Magnetic moments of Mo6Mn2Co4C (Fd-3m)

The starting structure is that of Mo6Co6C (Fd-3m), with the Co on one of its sites replaced by Mn.

VASP relaxed the atoms and the lattice in PBE, with PBE PAW potentials (C, Mn_pv, Co, Mo_pv), a 520 eV cutoff, Gaussian smearing of 0.1 eV and 4×4×4 k-points along the computed cell's own vectors. The spins are collinear and spin–orbit coupling is left out, so no moment has an orbital part. An atom's moment is the part within a sphere round it, so the atoms' moments needn't add up to the cell's. In a test, such moments on V to Ni lay typically 0.2 to 0.4 μB from measured ordered moments. In a test, a search of spin orders like the one below ended with antiparallel spins for three in four known antiferromagnets, and with parallel ones for seven in eight ferromagnets.

Computing times, on virtual CPUs of a shared Intel Xeon server
Method | k-points | Work | Runs | Total CPU time
PBE (VASP) | 4×4×4 | 1 cell of 26 atoms, relaxed | 4 | 4.7 h
A total includes any relaxation, mostly from another method's geometry, and further runs for band edges, spin states, other properties or references, whose cells and meshes can differ.

The PBE formation energy is against the pure elements, each relaxed by the same method, and has no fitted corrections. In a test on known compounds, such values lay typically 0.05 eV per atom from measured enthalpies, and over 0.18 in one case of ten. It doesn't show whether the crystal is stable against other compounds.

The crystal is cubic, Fd-3m (No. 227, origin choice 1), with a = 10.896 Å. These and the sites are of the conventional cell, and the computed one has 26 atoms.

Element | Site | Position | Spin moment in PBE (μB)
C | 8a | 0, 0, 0 | 0.00
Mn | 16d | 0.1250, 0.1250, 0.6250 | 0.93
Co | 32e | 0.0796, 0.0796, 0.4204 | 0.24
Mo | 48f | 0, 0, 0.1955 | −0.05

Property | Method and value
Net spin moment of the 26-atom cell | PBE gives 5.15 μB
Formation energy | PBE gives −0.083 eV/atom
Volume | PBE gives 12.44 Å³ per atom

In PBE the state given has parallel spins, and no gap or one of under 0.1 eV. Its spins started with sizes of 4 μB on Mn and 2.5 μB on Co. The crystal was first relaxed from a start with parallel spins, and two other patterns of signs were then tried at that geometry. The first state is the one given. The nearest other had antiparallel spins that don't cancel, with a net moment of 3.09 μB for this cell, and lay 10 meV per atom of Mn above it. So small a difference leaves the true order open. The relaxation kept the symmetry of the atoms and their starting spins. Any distortions of under 0.02 Å were then averaged out.